Relaxed structures: SnSiO4

Films of SnSiO4 with (100) faces were cut to different thicknesses. Each has the bulk's composition, and bare surfaces. Indices refer to the conventional cell of the ordered crystal (P-421m). The in-plane lattice was held at the bulk's, and all atoms relaxed.

The (100) surface of SnSiO4 (P-421m), 8.9 Å film, relaxed in PBEsol (VASP):
24
Lattice="4.4733 0 0 0 5.9409 0 0 0 21.5353" pbc="T T F"
O 4.02 2.724 6.394
O 3.481 5.332 6.551
Sn 4.39 1 7.379
Si 4.106 4.019 7.402
O 0.852 5.071 8.038
O 1.143 2.255 8.313
O 3.164 3.628 8.755
O 3.159 0.915 8.97
Sn 2.116 5.165 9.64
Si 2.202 2.242 9.672
O 1.409 0.899 10.54
O 1.272 3.529 10.52
O 3.509 2.412 11.016
O 3.645 5.042 10.996
Sn 4.353 0.776 11.895
Si 4.439 3.699 11.864
O 0.922 5.025 12.565
O 0.927 2.313 12.78
O 3.379 3.685 13.222
O 3.089 0.87 13.497
Si 1.869 1.922 14.133
Sn 2.153 4.941 14.156
O 1.244 0.609 14.984
O 1.783 3.217 15.141
